Trigonal YCuMn3O8 from first principles

The starting structure is that of LiYMo3O8 (P3m1), with Mo replaced by Mn, and Li replaced by Cu.

VASP relaxed the atoms and the lattice in PBE+U, with PBE PAW potentials (O, Mn_pv, Cu, Y_sv), a 520 eV cutoff, Gaussian smearing of 0.05 eV, U = 3.9 eV on Mn d and 5×5×5 k-points along the computed cell's own vectors. r2SCAN was run once at that geometry, with no U, from the same starting spins. The spins are collinear and spin–orbit coupling is left out, so no moment has an orbital part. An atom's moment is the part within a sphere round it, so the atoms' moments needn't add up to the cell's. In a test, such moments on V to Ni lay typically 0.2 to 0.4 μB from measured ordered moments. In a test, a search of spin orders like the one below ended with antiparallel spins for three in four known antiferromagnets, and with parallel ones for seven in eight ferromagnets.

Computing times, on virtual CPUs of a shared Intel Xeon server
Method | k-points | Work | Runs | Total CPU time
PBE+U (VASP) | 5×5×5 | 1 cell of 13 atoms, relaxed | 7 | 3.7 h
r2SCAN (VASP) | 5×5×5 | 1 cell of 13 atoms, fixed geometry | 1 | 16 min
A total includes any relaxation, mostly from another method's geometry, and further runs for band edges, spin states, other properties or references, whose cells and meshes can differ.

In a metal, r2SCAN tends to overstate moments. The PBE+U formation energy is against the pure elements, each relaxed by the same method but with no U on Mn. It includes the fitted corrections of Wang et al. (2021) that the Materials Project uses: −0.687 eV for each O and −1.668 eV for each Mn. In a test on known compounds, such values lay typically 0.05 eV per atom from measured enthalpies, and over 0.18 in one case of ten. It doesn't show whether the crystal is stable against other compounds.

Property | Method and value
Net spin moment of the 13-atom cell | PBE+U gives 9.00 μB, r2SCAN gives 9.00 μB
Formation energy | PBE+U gives −2.083 eV/atom
Volume | PBE+U gives 11.59 Å³ per atom

In PBE+U the state given has parallel spins, and no gap or one of under 0.1 eV. Its spins started with sizes of 5 μB on Mn and 1 μB on Cu. The crystal was first relaxed from a start with parallel spins, and two other patterns of signs were then tried at that geometry. The first state is the one given. The nearest other had antiparallel spins that cancel, and lay 7 meV per atom of Mn above it. So small a difference leaves the true order open. The relaxation kept the symmetry of the atoms and their starting spins. Any distortions of under 0.02 Å were then averaged out.

The crystal is trigonal, P3m1 (No. 156), with a = 5.847 Å, c = 5.087 Å. These and the sites are of the conventional cell, and the computed one has 13 atoms.

Element | Site | Position | Spin moment in PBE+U (μB) | Spin moment in r2SCAN (μB)
O | 1a | 0, 0, 0.0646 | −0.12 | −0.05
O | 3d | 0.0197, 0.5098, 0.0457 | −0.06 | 0.02
O | 1b | 1/3, 2/3, 0.4462 | −0.12 | −0.02
O | 3d | 0.3162, 0.1581, 0.4626 | −0.09 | −0.02
Mn | 3d | 0.1705, 0.3410, 0.2494 | 3.28 | 2.97
Cu | 1a | 0, 0, 0.7074 | −0.24 | −0.08
Y | 1c | 2/3, 1/3, 0.7606 | 0.01 | 0.02